Computed properties of Ti3ReS8 (Pmm2)

Ti3ReS8 was modelled from Mo3ReS8 (Pmm2; itself made from MoS2 by substitution) by replacing Mo by Ti.

How was it computed?
The geometry is from PBE+D3(BJ) (420 eV cutoff) under symmetry constraints. Values from r2SCAN+D3(BJ) follow a separate relaxation.

Computing times, on virtual CPUs of a shared Intel Xeon (Granite Rapids) server
Method | k-points | One run
PBE+D3(BJ) | 9×3×5 | 82 s on 1 CPU
r2SCAN+D3(BJ) | 9×3×5 | 2.1 min on 1 CPU
One run is the wall time to compute the 12-atom cell from scratch, at fixed geometry with those k-points, plus any analysis of its bands, orbitals and charges, which differs between methods.

The density of states is a broadened average over interpolated bands, and can be 20% or more from the value at the Fermi level itself. The formation energy's elemental references include the S8 molecule.

Where are the atoms?
data_Ti3ReS8
_symmetry_space_group_name_H-M 'Pmm2'
_symmetry_Int_Tables_number 25
_cell_length_a 3.227
_cell_length_b 11.757
_cell_length_c 5.65
_cell_angle_alpha 90
_cell_angle_beta 90
_cell_angle_gamma 90
loop_
_atom_site_label
_atom_site_fract_x
_atom_site_fract_y
_atom_site_fract_z
S1 0.5 0.3709 0.166
S2 0.5 0.1269 0.8271
S3 0 0.371 0.6663
S4 0 0.1297 0.3373
Ti1 0.5 0 0.1752
Ti2 0.5 0.5 0.8346
Ti3 0 0.5 0.3343
Re1 0 0 0.6623

What does the calculation predict?
Property | Method and value
Formation energy (eV/atom) | PBE+D3(BJ) gives −1.144
Volume per atom (Å³) | PBE+D3(BJ) gives 17.86, r2SCAN+D3(BJ) gives 18.64
Density of states within 0.4 eV of E_F (states/eV per atom) | PBE+D3(BJ) gives 0.36, r2SCAN+D3(BJ) gives 0.28

It has no band gap in PBE+D3(BJ), and the states at the Fermi level are mainly Ti d and S p. The tight-binding model GFN1-xTB has no result, as it relaxes the crystal to another structure.